Relaxed structures: Ag12Sn3Sb

A uniaxial stress strained Ag12Sn3Sb along [100]. Positive strain is tensile. Indices refer to the conventional cell of the ordered crystal (Pmm2). The atoms and the rest of the lattice relaxed, so that the only stress is the imposed one.

Ag12Sn3Sb (Pmm2), +0.5% uniaxial strain along [100], relaxed in PBEsol (VASP):
{"group": "Pmm2", "cell": {"a": 4.777, "b": 5.958, "c": 10.278}, "sites": [["Ag", "1b", 0, 0.5, 0.1635], ["Ag", "1b", 0, 0.5, 0.6604], ["Ag", "1c", 0.5, 0, 0.3368], ["Ag", "1c", 0.5, 0, 0.8367], ["Ag", "2g", 0, 0.2483, 0.92], ["Ag", "2g", 0, 0.2509, 0.4176], ["Ag", "2h", 0.5, 0.2474, 0.5801], ["Ag", "2h", 0.5, 0.2483, 0.0833], ["Sb", "1d", 0.5, 0.5, 0.8337], ["Sn", "1a", 0, 0, 0.1677], ["Sn", "1a", 0, 0, 0.6656], ["Sn", "1d", 0.5, 0.5, 0.3336]]}

Ag12Sn3Sb (Pmm2), +1% uniaxial strain along [100], relaxed in PBEsol (VASP):
{"group": "Pmm2", "cell": {"a": 4.801, "b": 5.947, "c": 10.26}, "sites": [["Ag", "1b", 0, 0.5, 0.1638], ["Ag", "1b", 0, 0.5, 0.6607], ["Ag", "1c", 0.5, 0, 0.3366], ["Ag", "1c", 0.5, 0, 0.8367], ["Ag", "2g", 0, 0.2485, 0.9201], ["Ag", "2g", 0, 0.2509, 0.4178], ["Ag", "2h", 0.5, 0.2474, 0.58], ["Ag", "2h", 0.5, 0.2484, 0.0831], ["Sb", "1d", 0.5, 0.5, 0.8335], ["Sn", "1a", 0, 0, 0.1678], ["Sn", "1a", 0, 0, 0.6656], ["Sn", "1d", 0.5, 0.5, 0.3335]]}

Ag12Sn3Sb (Pmm2), +1.5% uniaxial strain along [100], relaxed in PBEsol (VASP):
{"group": "Pmm2", "cell": {"a": 4.824, "b": 5.937, "c": 10.238}, "sites": [["Ag", "1b", 0, 0.5, 0.164], ["Ag", "1b", 0, 0.5, 0.6611], ["Ag", "1c", 0.5, 0, 0.3364], ["Ag", "1c", 0.5, 0, 0.8366], ["Ag", "2g", 0, 0.2486, 0.9201], ["Ag", "2g", 0, 0.2509, 0.4178], ["Ag", "2h", 0.5, 0.2475, 0.5799], ["Ag", "2h", 0.5, 0.2484, 0.083], ["Sb", "1d", 0.5, 0.5, 0.8333], ["Sn", "1a", 0, 0, 0.1679], ["Sn", "1a", 0, 0, 0.6656], ["Sn", "1d", 0.5, 0.5, 0.3334]]}

Ag12Sn3Sb (Pmm2), +1.5% uniaxial strain along [100], other dimensions held, relaxed in PBEsol (VASP):
{"group": "Pmm2", "cell": {"a": 4.824, "b": 5.969, "c": 10.3}, "sites": [["Ag", "1b", 0, 0.5, 0.1637], ["Ag", "1b", 0, 0.5, 0.6605], ["Ag", "1c", 0.5, 0, 0.3367], ["Ag", "1c", 0.5, 0, 0.8369], ["Ag", "2g", 0, 0.2485, 0.9202], ["Ag", "2g", 0, 0.2509, 0.4178], ["Ag", "2h", 0.5, 0.2473, 0.5798], ["Ag", "2h", 0.5, 0.2484, 0.0831], ["Sb", "1d", 0.5, 0.5, 0.8333], ["Sn", "1a", 0, 0, 0.1678], ["Sn", "1a", 0, 0, 0.6657], ["Sn", "1d", 0.5, 0.5, 0.3334]]}
